Crystal record: GaSn2Sb (I-42d)

The starting structure is a calculated one from the Alexandria database (agm002832389).

Method
r2SCAN: meta-GGA DFT (our DFT code), gave the structure
PBEsol: plane-wave DFT (our DFT code), relaxed for itself
MACE-MPA-0: machine-learned potential, relaxed for itself

Computing times, on virtual CPUs of a shared AMD EPYC server
Method | k-points | One run
r2SCAN (our DFT code) | 8×8×8 | 2.2 min on 2 CPUs
r2SCAN (VASP) | 8×8×8 | not given
PBEsol (our DFT code) | 8×8×8 | 2.3 min on 1 CPU
MS-B86bl (VASP) | 8×8×8 | not given
HSE06 (our DFT code) | 8×8×8 | 2.9 min on 16 CPUs
HSEsol (our DFT code) | 8×8×8 | 4.6 min on 16 CPUs
MACE-MPA-0 | n/a | under 1 s on 1 CPU
One run is the wall time to compute the 8-atom cell from scratch, at fixed geometry with those k-points, plus any analysis of its bands, orbitals and charges, which differs between methods.

The hardness isn't simulated, but is estimated as 0.151 times the shear modulus, by Teter's empirical rule. In tests on known covalent crystals, that was typically within 20% of the measured hardness, and at times 50% off. It leaves out the hardening of real samples by alloying, dopants and other defects. The density of states is a broadened average over interpolated bands, and can be 20% or more from the value at the Fermi level itself.

Structure
Tetragonal, I-42d (No. 122), with a = 6.360 Å, c = 12.785 Å
Ga 4a (0, 0, 0)
Sn 8d (1/4, 0.281, 0.3750)
Sb 4b (0, 0, 1/2)

Stability
At 0 K, PBEsol finds no imaginary vibration at the zone centre.

Properties
Property | r2SCAN | PBEsol | MACE-MPA-0
Formation energy (eV/atom) | −0.036 | 0.009 | 0.004
Volume per atom (Å³) | 32.32 | 31.94 | 32.71
Bulk modulus (GPa) | n/a | 44 | 43
Vickers hardness estimate (GPa) | n/a | 3.5 | 1.7
Density of states at E_F (states/eV per atom) | 0.02 | 0.05 | n/a
Shear modulus (GPa) | n/a | 23 | 11
Debye temperature from elasticity (K) | n/a | 212 | 152
Highest phonon at Γ (cm⁻¹) | n/a | 223 | 196

It has no band gap in r2SCAN. It has none in HSE06 or HSEsol either.